Relaxed structures: HfSiC2

One point defect at a time was put into HfSiC2: Si vacancy; Si-on-Hf antisite. The perfect cell has 32 atoms. Its lattice was held, and the atoms relaxed.

A neutral Si vacancy in HfSiC2 (Pmc21), 32-atom cell, relaxed in HSE06 (VASP):
31
Lattice="0 6.1614 4.8904 0 -6.1614 4.8904 6.6779 0 4.8904" pbc="T T T"
Si 1.669 -0.829 2.284
C 0.075 -1.912 2.694
C 1.669 0.851 2.997
Si 1.669 1.008 4.905
Si 4.836 1.023 4.913
Hf 3.341 -1.835 4.974
C 0.098 1.872 5.438
C 3.241 1.872 5.438
C 5.042 -0.73 5.465
C 1.669 -0.677 5.693
Hf 3.391 -4.154 7.26
Si 5 -0.974 7.304
Hf 6.626 2.007 7.26
Si 1.669 -1.216 7.428
C 3.264 4.249 7.584
C 3.4 -2.037 7.725
Hf 0.069 1.915 7.812
Hf 3.27 1.915 7.812
C 5.006 -5.384 7.942
C 5.011 0.777 7.942
C 1.669 0.051 8.87
Si 5.181 1.023 9.803
Hf 6.676 -1.835 9.864
C 6.21 -3.884 10.028
Hf 3.399 -2.142 10.01
C 3.806 2.277 10.028
Hf 6.618 4.019 10.01
C 1.669 -0.662 10.052
C 4.975 -0.73 10.356
Si 5.017 -0.974 12.194
C 6.616 -2.037 12.615

A neutral Si vacancy in HfSiC2 (Pmc21), 32-atom cell, relaxed in PBEsol (GPAW):
31
Lattice="0 6.2134 4.8412 0 -6.2134 4.8412 6.6825 0 4.8412" pbc="T T T"
Si 1.671 -0.852 2.268
C 0.082 -1.944 2.672
C 1.671 0.852 2.94
Si 1.671 1.027 4.84
Si 4.857 1.023 4.87
Hf 0.009 -1.872 4.957
Hf 3.332 -1.872 4.957
C 5.049 -0.751 5.39
C 0.085 1.902 5.35
C 3.256 1.902 5.35
C 1.671 -0.65 5.619
Hf 3.395 -4.182 7.234
Si 5.007 -1.002 7.249
Hf 6.628 2.031 7.234
Si 1.671 -1.189 7.363
C 3.26 4.27 7.513
C 3.385 -2.04 7.626
Hf 0.098 1.926 7.73
Hf 3.243 1.926 7.73
C 4.999 0.77 7.841
C 1.671 0.12 8.782
Si 5.167 1.023 9.712
C 6.24 -3.94 9.935
Hf 3.381 -2.149 9.912
C 1.671 -0.641 9.944
C 3.784 2.273 9.935
Hf 6.643 4.064 9.912
C 4.975 -0.751 10.232
Si 5.016 -1.002 12.091
C 6.639 -2.04 12.467
C 5.025 0.77 12.683

A neutral Si vacancy in HfSiC2 (Pmc21), 32-atom cell, relaxed in r2SCAN (VASP):
31
Lattice="0 6.1539 4.9312 0 -6.1539 4.9312 6.679 0 4.9312" pbc="T T T"
Si 1.67 -0.825 2.301
C 0.074 -1.909 2.715
C 1.67 0.853 3.033
Si 4.842 1.026 4.949
Hf 3.341 -1.832 4.993
Si 1.67 1.009 4.953
C 5.04 -0.729 5.522
C 0.095 1.867 5.498
C 3.244 1.867 5.498
C 1.67 -0.685 5.742
Hf 3.391 -4.147 7.309
Hf 6.628 2.007 7.309
Si 4.999 -0.971 7.359
Si 1.67 -1.216 7.485
C 3.266 4.245 7.646
C 3.405 -2.035 7.802
Hf 0.081 1.904 7.876
Hf 3.259 1.904 7.876
C 5.002 -5.376 8.018
C 5.016 0.778 8.018
C 1.67 0.057 8.934
Hf 6.677 -1.832 9.924
Si 5.177 1.026 9.88
C 6.231 -3.888 10.109
Hf 3.392 -2.133 10.095
C 1.67 -0.658 10.131
C 3.787 2.266 10.109
Hf 6.626 4.021 10.095
C 4.978 -0.729 10.453
Si 5.02 -0.971 12.29
C 6.613 -2.035 12.733

A neutral Si-on-Hf antisite in HfSiC2 (Pmc21), 32-atom cell, relaxed in HSE06 (VASP):
32
Lattice="0 6.1614 4.8904 0 -6.1614 4.8904 6.6779 0 4.8904" pbc="T T T"
Si 0 1.913 2.38
Si 1.604 -0.918 2.488
C 0 -1.934 2.902
C 1.497 0.924 3.02
Si 4.997 0.942 4.916
Si 1.593 1.026 4.908
Hf 0 4.108 5.045
Hf 3.344 -1.969 5.082
Hf 0 -1.996 5.16
C 3.337 1.953 5.269
C 0 -4.288 5.359
C 1.667 -0.752 5.486
C 5.042 -0.798 5.52
C 0 1.932 5.457
C 1.636 5.364 5.52
Si 1.706 -1.003 7.336
Si 5.074 -0.918 7.379
Hf 3.311 -4.162 7.536
Hf 3.367 1.999 7.536
Hf 0 1.987 7.605
C 0 -2.182 7.662
C 3.381 -1.916 7.719
C 3.297 4.245 7.719
C 5.181 0.924 7.911
C 4.988 -5.42 7.96
C 1.69 0.742 7.96
Si 1.681 0.942 9.807
Si 5.085 1.026 9.798
Hf 3.334 -1.969 9.972
C 3.341 1.953 10.159
C 5.011 -0.752 10.376
Si 4.972 -1.003 12.227

A neutral Si-on-Hf antisite in HfSiC2 (Pmc21), 32-atom cell, relaxed in PBEsol (GPAW):
32
Lattice="0 6.2134 4.8412 0 -6.2134 4.8412 6.6825 0 4.8412" pbc="T T T"
Si 0 1.945 2.36
Si 1.614 -0.928 2.48
C 0 -1.958 2.848
C 1.5 0.931 2.977
Si 1.598 1.044 4.874
Si 4.994 0.962 4.875
Hf 3.347 -1.992 5.045
Hf 0 4.134 5.03
Hf 0 -2.015 5.1
C 3.339 1.976 5.204
C 0 -4.316 5.287
C 1.665 -0.754 5.413
C 0 1.95 5.399
C 5.045 -0.796 5.45
C 1.638 5.417 5.45
Si 1.697 -1.032 7.277
Si 5.069 -0.928 7.321
Hf 3.317 -4.192 7.476
Hf 3.366 2.021 7.476
C 0 -2.211 7.584
C 3.383 -1.939 7.63
Hf 0 2.007 7.555
C 3.299 4.275 7.63
C 5.183 0.931 7.818
C 1.693 0.738 7.858
Si 1.688 0.962 9.716
Si 5.084 1.044 9.715
Hf 3.335 -1.992 9.886
C 3.344 1.976 10.045
C 5.018 -0.754 10.254
Si 4.986 -1.032 12.119
C 4.99 0.738 12.699

A neutral Si-on-Hf antisite in HfSiC2 (Pmc21), 32-atom cell, relaxed in r2SCAN (VASP):
32
Lattice="0 6.1539 4.9312 0 -6.1539 4.9312 6.679 0 4.9312" pbc="T T T"
Si 0 1.912 2.397
Si 1.603 -0.919 2.503
C 0 -1.926 2.941
C 1.498 0.925 3.053
Si 1.595 1.025 4.943
Si 4.998 0.939 4.953
Hf 3.345 -1.97 5.11
Hf 0 4.102 5.066
Hf 0 -1.998 5.199
C 3.338 1.946 5.322
C 0 -4.287 5.415
C 1.669 -0.751 5.54
C 0 1.93 5.507
C 5.043 -0.8 5.576
C 1.636 5.354 5.576
Si 1.71 -0.999 7.391
Si 5.076 -0.919 7.434
Hf 3.313 -4.154 7.586
Hf 3.366 2 7.586
C 0 -2.177 7.729
Hf 0 1.991 7.657
C 3.383 -1.911 7.792
C 3.296 4.243 7.792
C 4.991 -5.411 8.037
C 1.688 0.743 8.037
C 5.181 0.925 7.984
Si 1.681 0.939 9.884
Si 5.084 1.025 9.874
Hf 3.334 -1.97 10.041
C 3.341 1.946 10.253
C 5.01 -0.751 10.472
Si 4.969 -0.999 12.322
